Relaxed structures: TiPtSi4

In TiPtSi4, every Ti atom was replaced by Zr, Hf or Ta. Each began in the structure of TiPtSi4, and the atoms and the lattice relaxed within its symmetry.

HfPtSi4 (Amm2), held on the lattice of TiPtSi4, relaxed in PBEsol (GPAW):
{"group": "Amm2", "cell": {"a": 4.231, "b": 3.413, "c": 11.716}, "sites": [["Hf", "2b", 0.5, 0, 0.0952], ["Pt", "2a", 0, 0, 0.9041], ["Si", "2a", 0, 0, 0.2409], ["Si", "2a", 0, 0, 0.5681], ["Si", "2b", 0.5, 0, 0.4202], ["Si", "2b", 0.5, 0, 0.7715]]}
